Cd5MnPt6 (Immm)

Cd5MnPt6 was derived from Mg5MnPt6 (Immm) by replacing Mg by Cd.

How was it computed?
Structure relaxed by r2SCAN in a DFT program. Relaxed separately: the hybrid HSE06 and PBEsol.

Computing times, on virtual CPUs of a shared AMD EPYC server
Method | k-points | One run
r2SCAN | 7×7×7 | 3 min on 2 CPUs
PBEsol | 7×7×7 | 85 s on 2 CPUs
r2SCAN+rVV10 | 7×7×7 | 53 s on 4 CPUs
HSE06 | 7×7×7 | 87 s on 16 CPUs
HSE12 | 7×7×7 | 1.7 min on 16 CPUs
PBEsol+DMFT (w2dynamics) | 8×8×8 | not given
One run is the wall time to compute the 12-atom cell from scratch, at fixed geometry with those k-points, plus any analysis of its bands, orbitals and charges, which differs between methods. DMFT's k-points and times are for primitive cells, which can have fewer atoms, and one run covers its bands and all the iterations of its loop.

The formation energy's elemental references include antiferromagnetic fcc Mn. HSE06 tends to make a metal's bands too wide and its moments too large, so a GGA is often nearer to measurement. The density of states is a broadened average over interpolated bands, and can be 20% or more from the value at the Fermi level itself. Bulk Cd5MnPt6 was computed with parallel spins. At its relaxed geometry under PBEsol, the lower of two antiparallel starts ends within 15 meV per magnetic atom, so the true order is left open.

Where are the atoms?
The crystal is orthorhombic (Immm). Its primitive cell in POSCAR format:
Cd5MnPt6
1.0
-4.193 0 0
0 7.6158 0
2.0965 -3.8079 -6.2693
Cd Mn Pt
5 1 6
Direct
0 0 0
0.6685 0.6685 0.337
0.3315 0.3315 0.663
0.3348 0.8348 0.6697
0.6652 0.1652 0.3303
0 0.5 0
0.5 0.7392 0
0.5 0.2608 0
0.8369 0.0925 0.6737
0.1631 0.9075 0.3263
0.8369 0.5812 0.6737
0.1631 0.4188 0.3263

What does the calculation predict?
Property | r2SCAN | HSE06 | PBEsol
Formation energy (eV/atom) | −0.446 | −0.526 | −0.314
Spin moment per atom (μB) | 0.38 | 0.40 | 0.37
Volume per atom (Å³) | 16.68 | 16.78 | 16.25
Bulk modulus (GPa) | 160 | n/a | 172
Density of states within 0.4 eV of E_F (states/eV per atom) | 0.26 | 0.21 | 0.30

It has no band gap in r2SCAN. It has none in HSE06 or HSE12 either. Dynamical mean-field theory (PBEsol+DMFT in w2dynamics; U = 6 eV and J = 0.76 eV on Mn d) describes the paramagnet at 600 K. Such results depend on U and J. The paramagnet is a metal whose carriers scatter off the localised d electrons of Mn, so no mass enhancement is given. It has unscreened d moments of up to 4.0 μB.

What is known of its stability?
At 0 K, PBEsol finds no imaginary vibration at the zone centre.